Relaxed structures: TiCo4Ge3

In TiCo4Ge3, every Ti atom was replaced by Nb or Hf. Each began in the structure of TiCo4Ge3, and the atoms and the lattice relaxed within its symmetry.

TiCo4Ge3 (I4/mmm), spin-polarized, relaxed in AM05 (VASP):
{"group": "I4/mmm", "cell": {"a": 4.072, "c": 11.435}, "sites": [["Co", "8g", 0, 0.5, 0.1273], ["Ge", "2b", 0, 0, 0.5], ["Ge", "4e", 0, 0, 0.2454], ["Ti", "2a", 0, 0, 0]]}

TiCo4Ge3 (I4/mmm), spin-polarized, relaxed in HSEsol (our DFT code) (doubtful):
{"group": "I4/mmm", "cell": {"a": 4.082, "c": 11.395}, "sites": [["Co", "8g", 0, 0.5, 0.1253], ["Ge", "2b", 0, 0, 0.5], ["Ge", "4e", 0, 0, 0.2442], ["Ti", "2a", 0, 0, 0]]}

NbCo4Ge3 (I4/mmm), spin-polarized, relaxed in r2SCAN (our DFT code) (doubtful):
{"group": "I4/mmm", "cell": {"a": 4.136, "c": 11.884}, "sites": [["Co", "8g", 0, 0.5, 0.1295], ["Ge", "2b", 0, 0, 0.5], ["Ge", "4e", 0, 0, 0.2432], ["Nb", "2a", 0, 0, 0]]}

NbCo4Ge3 (I4/mmm), spin-polarized, relaxed in HSE06 (our DFT code) (doubtful):
{"group": "I4/mmm", "cell": {"a": 4.159, "c": 11.82}, "sites": [["Co", "8g", 0, 0.5, 0.1279], ["Ge", "2b", 0, 0, 0.5], ["Ge", "4e", 0, 0, 0.242], ["Nb", "2a", 0, 0, 0]]}

HfCo4Ge3 (I4/mmm), spin-polarized, relaxed in AM05 (VASP):
{"group": "I4/mmm", "cell": {"a": 3.989, "c": 12.502}, "sites": [["Co", "8g", 0, 0.5, 0.138], ["Ge", "2b", 0, 0, 0.5], ["Ge", "4e", 0, 0, 0.2478], ["Hf", "2a", 0, 0, 0]]}

HfCo4Ge3 (I4/mmm), spin-polarized, relaxed in r2SCAN (our DFT code) (doubtful):
{"group": "I4/mmm", "cell": {"a": 4.151, "c": 11.952}, "sites": [["Co", "8g", 0, 0.5, 0.1327], ["Ge", "2b", 0, 0, 0.5], ["Ge", "4e", 0, 0, 0.2465], ["Hf", "2a", 0, 0, 0]]}

HfCo4Ge3 (I4/mmm), spin-polarized, relaxed in HSE06 (our DFT code) (doubtful):
{"group": "I4/mmm", "cell": {"a": 4.177, "c": 11.884}, "sites": [["Co", "8g", 0, 0.5, 0.131], ["Ge", "2b", 0, 0, 0.5], ["Ge", "4e", 0, 0, 0.2468], ["Hf", "2a", 0, 0, 0]]}

HfCo4Ge3 (I4/mmm), spin-polarized, relaxed in HSEsol (our DFT code) (doubtful):
{"group": "I4/mmm", "cell": {"a": 4.133, "c": 11.75}, "sites": [["Co", "8g", 0, 0.5, 0.1311], ["Ge", "2b", 0, 0, 0.5], ["Ge", "4e", 0, 0, 0.2472], ["Hf", "2a", 0, 0, 0]]}
